Relaxed structures: Eu6AgIn

In Eu6AgIn, every Eu atom was replaced by Ca, Ba or La. Each began in the structure of Eu6AgIn, and the atoms and the lattice relaxed within its symmetry.

La6AgIn (P-6m2), held on the lattice of Eu6AgIn, relaxed in PBEsol:
{"group": "P-6m2", "cell": {"a": 7.076, "c": 5.626}, "sites": [["Ag", "1a", 0, 0, 0], ["In", "1d", "1/3", "2/3", 0.5], ["La", "3j", 0.0191, 0.5096, 0], ["La", "3k", 0.3045, 0.1523, 0.5]]}
